Relaxed structures: Sr2PdIn2

The outermost plane of In on both faces of a (001) film of Sr2PdIn2 was replaced by Al, Ga or Sn. The film has 10 atoms in its cell. They relaxed, at the in-plane lattice that an earlier step gave it.

A (001) film of Sr2PdIn2, about 11 Å thick (on the ordered crystal's own axes), relaxed in PBEsol:
10
Lattice="4.431 0 0 -2.2155 5.8914 0 0 0 21.452" pbc="T T F"
Sr 0 0.741 6.603
In 2.216 3.265 6.602
Pd 2.216 1.611 8.762
Sr 0 4.186 8.937
In 0 0.845 10.172
In 2.216 2.852 11.28
Sr 0 5.403 12.515
Pd 0 2.086 12.69
In 0 0.432 14.85
Sr 2.216 2.956 14.849

A (001) film of Sr2PdIn2, about 11 Å thick (on the ordered crystal's own axes), relaxed in r2SCAN:
10
Lattice="4.431 0 0 -2.2155 5.8914 0 0 0 21.452" pbc="T T F"
Sr 0 0.72 6.462
In 2.216 3.239 6.537
Pd 2.216 1.622 8.725
Sr 0 4.207 8.902
In 0 0.873 10.155
In 2.216 2.824 11.297
Sr 0 5.382 12.55
Pd 0 2.075 12.727
In 0 0.458 14.915
Sr 2.216 2.977 14.99

A (001) film of Sr2PdIn2, about 11 Å thick (on the ordered crystal's own axes), with Al for the outermost In, relaxed in PBEsol:
10
Lattice="4.431 0 0 -2.2155 5.8914 0 0 0 21.2488" pbc="T T F"
Sr 0 0.666 6.517
Al 2.216 3.151 6.707
Pd 2.216 1.631 8.614
Sr 0 4.208 8.842
In 0 0.874 10.076
In 2.216 2.823 11.173
Sr 0 5.38 12.407
Pd 0 2.066 12.635
Al 0 0.546 14.542
Sr 2.216 3.031 14.732

A (001) film of Sr2PdIn2, about 11 Å thick (on the ordered crystal's own axes), with Al for the outermost In, relaxed in r2SCAN:
10
Lattice="4.431 0 0 -2.2155 5.8914 0 0 0 21.2488" pbc="T T F"
Sr 0 0.648 6.395
Al 2.216 3.13 6.639
Pd 2.216 1.649 8.569
Sr 0 4.23 8.811
In 0 0.903 10.062
In 2.216 2.794 11.187
Sr 0 5.358 12.438
Pd 0 2.048 12.68
Al 0 0.567 14.61
Sr 2.216 3.049 14.853

A (001) film of Sr2PdIn2, about 11 Å thick (on the ordered crystal's own axes), with Ga for the outermost In, relaxed in PBEsol:
10
Lattice="4.431 0 0 -2.2155 5.8914 0 0 0 21.2488" pbc="T T F"
Sr 0 0.732 6.533
Ga 2.216 3.225 6.755
Pd 2.216 1.621 8.632
Sr 0 4.211 8.82
In 0 0.864 10.084
In 2.216 2.833 11.164
Sr 0 5.377 12.429
Pd 0 2.076 12.616
Ga 0 0.472 14.494
Sr 2.216 2.965 14.715

A (001) film of Sr2PdIn2, about 11 Å thick (on the ordered crystal's own axes), with Ga for the outermost In, relaxed in r2SCAN:
10
Lattice="4.431 0 0 -2.2155 5.8914 0 0 0 21.2488" pbc="T T F"
Sr 0 0.722 6.417
Ga 2.216 3.207 6.688
Pd 2.216 1.642 8.591
Sr 0 4.233 8.785
In 0 0.894 10.071
In 2.216 2.803 11.178
Sr 0 5.356 12.463
Pd 0 2.055 12.658
Ga 0 0.49 14.56
Sr 2.216 2.975 14.831

A (001) film of Sr2PdIn2, about 11 Å thick (on the ordered crystal's own axes), with Sn for the outermost In, relaxed in PBEsol:
10
Lattice="4.431 0 0 -2.2155 5.8914 0 0 0 21.2488" pbc="T T F"
Sr 0 0.751 6.405
Sn 2.216 3.225 6.498
Pd 2.216 1.66 8.683
Sr 0 4.193 8.837
In 0 0.842 10.043
In 2.216 2.855 11.206
Sr 0 5.396 12.411
Pd 0 2.037 12.566
Sn 0 0.472 14.751
Sr 2.216 2.946 14.844

A (001) film of Sr2PdIn2, about 11 Å thick (on the ordered crystal's own axes), with Sn for the outermost In, relaxed in r2SCAN:
10
Lattice="4.431 0 0 -2.2155 5.8914 0 0 0 21.2488" pbc="T T F"
Sr 0 0.744 6.266
Sn 2.216 3.215 6.427
Pd 2.216 1.674 8.65
Sr 0 4.21 8.8
In 0 0.867 10.028
In 2.216 2.83 11.221
Sr 0 5.379 12.449
Pd 0 2.023 12.599
Sn 0 0.482 14.822
Sr 2.216 2.953 14.983
